Computed properties of PdPtGe2 (Pmn21)

This crystal was modelled from PtSi (Pnma) by replacing Si by Ge, then replacing 50% of the Pt by Pd in an ordered pattern.

GPAW relaxed the cell in PBEsol, with GPAW's PBE PAW data sets, plane waves to 500 eV, Gaussian smearing of 0.1 eV. A copy was also relaxed with the machine-learned potential SevenNet-l3i5.

Computing times, on virtual CPUs of a shared server
Method | k-points | One run
PBEsol (GPAW) | 6×10×6 | 2 min on 4 CPUs
r2SCAN+rVV10 (VASP) | 6×10×6 | not given
SevenNet-l3i5 | n/a | under 1 s on 1 CPU
One run is the wall time to compute the 8-atom cell from scratch, at fixed geometry with those k-points, plus any analysis of its bands, orbitals and charges, which differs between methods.

The density of states is a broadened average over interpolated bands, and can be 20% or more from the value at the Fermi level itself.

Formation energy (eV/atom): PBEsol gives −0.528, SevenNet-l3i5 gives −0.484
Volume per atom (Å³): PBEsol gives 16.01, SevenNet-l3i5 gives 16.81
Bulk modulus (GPa): SevenNet-l3i5 gives 121
Density of states within 0.4 eV of E_F (states/eV per atom): PBEsol gives 0.27

It has no band gap in PBEsol.

At 0 K, SevenNet-l3i5 finds no imaginary vibration in a supercell of 64 atoms. Its PBEsol energy of mixing from PtGe and PdGe in the Pnma structure is −11 meV/atom.

data_PdPtGe2
_symmetry_space_group_name_H-M 'Pmn21'
_symmetry_Int_Tables_number 31
_cell_length_a 3.649
_cell_length_b 5.717
_cell_length_c 6.137
_cell_angle_alpha 90
_cell_angle_beta 90
_cell_angle_gamma 90
loop_
_atom_site_label
_atom_site_fract_x
_atom_site_fract_y
_atom_site_fract_z
Ge1 0 0.9333 0.4149
Ge2 0 0.4377 0.0855
Pd1 0 0.7543 0.8094
Pt1 0 0.2529 0.6902